Relaxed structures: Sb

Films of Sb with (11-20) faces were cut to different thicknesses. Each has the bulk's composition, and bare surfaces. The in-plane lattice was held at the bulk's, and all atoms relaxed.

The (11-20) surface of Sb (R-3m), 4.3 Å film, relaxed in PBEsol (VASP):
4
Lattice="6.2033 0.0011 0 -0.1753 4.4442 0 0 0 15.1634" pbc="T T F"
Sb 1.437 0.004 6.669
Sb 4.591 4.442 6.669
Sb 1.577 2.219 8.494
Sb 4.451 2.226 8.494

The (11-20) surface of Sb (R-3m), 8.7 Å film, relaxed in PBEsol (VASP):
8
Lattice="6.2033 0.0011 0 -0.1753 4.4442 0 0 0 19.4902" pbc="T T F"
Sb 1.428 0.011 6.628
Sb 4.6 4.434 6.628
Sb 1.568 2.215 8.495
Sb 4.46 2.23 8.495
Sb 1.446 0.008 10.995
Sb 4.582 4.437 10.995
Sb 1.586 2.212 12.862
Sb 4.442 2.234 12.862

The (11-20) surface of Sb (R-3m), 13.0 Å film, relaxed in PBEsol (VASP):
12
Lattice="6.2033 0.0011 0 -0.1753 4.4442 0 0 0 23.817" pbc="T T F"
Sb 1.412 0.027 6.661
Sb 4.616 4.419 6.661
Sb 1.562 2.229 8.549
Sb 4.466 2.216 8.549
Sb 1.429 0.015 10.933
Sb 4.599 4.43 10.933
Sb 1.585 2.207 12.884
Sb 4.443 2.238 12.884
Sb 4.751 0.007 15.268
Sb 1.277 4.438 15.268
Sb 1.602 2.196 17.156
Sb 4.426 2.249 17.156

The (11-20) surface of Sb (R-3m), 17.3 Å film, relaxed in PBEsol (VASP):
16
Lattice="6.2033 0.0011 0 -0.1753 4.4442 0 0 0 28.1439" pbc="T T F"
Sb 1.399 0.056 6.706
Sb 4.629 4.39 6.706
Sb 1.557 2.242 8.634
Sb 4.471 2.203 8.634
Sb 1.417 0.051 10.913
Sb 4.611 4.395 10.913
Sb 1.577 2.202 12.985
Sb 4.451 2.244 12.985
Sb 1.437 0.021 15.159
Sb 4.591 4.424 15.159
Sb 1.597 2.172 17.231
Sb 4.431 2.273 17.231
Sb 4.746 0.02 19.51
Sb 1.282 4.425 19.51
Sb 1.615 2.167 21.438
Sb 4.413 2.278 21.438
